Hexagonal ErNiP from first principles

The starting structure is Materials Project mp-1103423.

Method
VASP relaxed the atoms and the lattice in PBE, with PBE PAW potentials (P, Ni_pv, Er_3), a 520 eV cutoff, Gaussian smearing of 0.1 eV and 8×8×2 k-points along the computed cell's own vectors. The spins are collinear and spin–orbit coupling is left out, so no moment has an orbital part. An atom's moment is the part within a sphere round it, so the atoms' moments needn't add up to the cell's.

Computing times, on virtual CPUs of a shared Intel Xeon server
Method | k-points | Work | Runs | Total CPU time
PBE (VASP) | 8×8×2 | 1 cell of 12 atoms, relaxed | 7 | 9.5 h
A total includes any relaxation, mostly from another method's geometry, and further runs for band edges, spin states, other properties or references, whose cells and meshes can differ.

The 4f electrons of Er are frozen in the core, as in Er³⁺, so no computed moment includes theirs. By Hund's rules the free ion has 9 μB, from spin and orbit together, and a crystal's field can lower that. The PBE formation energy is against the pure elements, each relaxed by the same method, and has no fitted corrections. In a test on known compounds, such values lay typically 0.05 eV per atom from measured enthalpies, and over 0.18 in one case of ten. It doesn't show whether the crystal is stable against other compounds.

Structure
The crystal is hexagonal (P63/mmc). Its 12-atom cell in JSON:
{"lattice_angstrom": [[3.8792, 0.0, 0.0], [-1.9396, 3.3595, 0.0], [0.0, 0.0, 15.198]], "species": ["P", "P", "P", "P", "Ni", "Ni", "Ni", "Ni", "Er", "Er", "Er", "Er"], "fractional": [[0.6667, 0.3333, 0.3775], [0.3333, 0.6667, 0.6225], [0.3333, 0.6667, 0.8775], [0.6667, 0.3333, 0.1225], [0.6667, 0.3333, 0.8709], [0.3333, 0.6667, 0.1291], [0.3333, 0.6667, 0.3709], [0.6667, 0.3333, 0.6291], [0.0, 0.0, 0.0], [0.0, 0.0, 0.5], [0.0, 0.0, 0.75], [0.0, 0.0, 0.25]]}

Spin moments in μB, without the 4f electrons of Er, in the same order of atoms:
PBE: 0.00 0.00 0.00 0.00 0.00 0.00 0.00 0.00 0.00 0.00 0.00 0.00

Results
Net spin moment of the 12-atom cell, without the 4f electrons of Er: PBE gives 0.00 μB
Formation energy: PBE gives −1.234 eV/atom
Volume: PBE gives 16.51 Å³ per atom

In PBE the state given has no atom with a moment of 0.1 μB or more, and no gap or one of under 0.1 eV. Its spins started with sizes of 1.5 μB on Ni. The crystal was first relaxed from a start with parallel spins, and two other patterns of signs were then tried at that geometry. Both ended with much the same moments as the first. An order that wasn't tried may lie lower. The relaxation kept the symmetry of the atoms and their starting spins. Any distortions of under 0.02 Å were then averaged out.